Relaxed structures: TiAl

In TiAl, every Al atom was replaced by In or Ir. Each began in the structure of TiAl, and the atoms and the lattice relaxed within its symmetry.

TiAl (P4/mmm), relaxed in mBEEF (VASP):
{"group": "P4/mmm", "cell": {"a": 2.8, "c": 4.055}, "sites": [["Al", "1d", 0.5, 0.5, 0.5], ["Ti", "1a", 0, 0, 0]]}

TiIn (P4/mmm), relaxed in r2SCAN (our DFT code):
{"group": "P4/mmm", "cell": {"a": 2.979, "c": 4.267}, "sites": [["In", "1d", 0.5, 0.5, 0.5], ["Ti", "1a", 0, 0, 0]]}

TiIn (P4/mmm), relaxed in optB88-vdW (VASP):
{"group": "P4/mmm", "cell": {"a": 2.99, "c": 4.265}, "sites": [["In", "1d", 0.5, 0.5, 0.5], ["Ti", "1a", 0, 0, 0]]}

TiIn (P4/mmm), relaxed in mBEEF (VASP):
{"group": "P4/mmm", "cell": {"a": 2.978, "c": 4.243}, "sites": [["In", "1d", 0.5, 0.5, 0.5], ["Ti", "1a", 0, 0, 0]]}

TiIn (P4/mmm), relaxed in r2SCAN+SOC (our DFT code):
{"group": "P4/mmm", "cell": {"a": 2.978, "c": 4.265}, "sites": [["In", "1d", 0.5, 0.5, 0.5], ["Ti", "1a", 0, 0, 0]]}

TiIr (P4/mmm), unstable to distortion according to a learned potential, relaxed in optB88-vdW (VASP):
{"group": "P4/mmm", "cell": {"a": 2.938, "c": 3.492}, "sites": [["Ir", "1d", 0.5, 0.5, 0.5], ["Ti", "1a", 0, 0, 0]]}

TiIr (P4/mmm), unstable to distortion according to a learned potential, relaxed in mBEEF (VASP):
{"group": "P4/mmm", "cell": {"a": 2.892, "c": 3.469}, "sites": [["Ir", "1d", 0.5, 0.5, 0.5], ["Ti", "1a", 0, 0, 0]]}

TiIr (P4/mmm), unstable to distortion according to a learned potential, relaxed in r2SCAN+SOC (our DFT code):
{"group": "P4/mmm", "cell": {"a": 2.921, "c": 3.482}, "sites": [["Ir", "1d", 0.5, 0.5, 0.5], ["Ti", "1a", 0, 0, 0]]}

TiIn (P4/mmm), held on the lattice of TiAl, relaxed in r2SCAN (our DFT code):
{"group": "P4/mmm", "cell": {"a": 2.81, "c": 4.066}, "sites": [["In", "1d", 0.5, 0.5, 0.5], ["Ti", "1a", 0, 0, 0]]}

TiIn (P4/mmm), held on the lattice of TiAl, relaxed in optB88-vdW (VASP):
{"group": "P4/mmm", "cell": {"a": 2.811, "c": 4.079}, "sites": [["In", "1d", 0.5, 0.5, 0.5], ["Ti", "1a", 0, 0, 0]]}

TiIn (P4/mmm), held on the lattice of TiAl, relaxed in mBEEF (VASP):
{"group": "P4/mmm", "cell": {"a": 2.8, "c": 4.056}, "sites": [["In", "1d", 0.5, 0.5, 0.5], ["Ti", "1a", 0, 0, 0]]}

TiIn (P4/mmm), held on the lattice of TiAl, relaxed in r2SCAN+SOC (our DFT code):
{"group": "P4/mmm", "cell": {"a": 2.811, "c": 4.065}, "sites": [["In", "1d", 0.5, 0.5, 0.5], ["Ti", "1a", 0, 0, 0]]}

TiIn (P4/mmm), held on the lattice of TiAl, relaxed in HSE06 (our DFT code):
{"group": "P4/mmm", "cell": {"a": 2.808, "c": 4.065}, "sites": [["In", "1d", 0.5, 0.5, 0.5], ["Ti", "1a", 0, 0, 0]]}
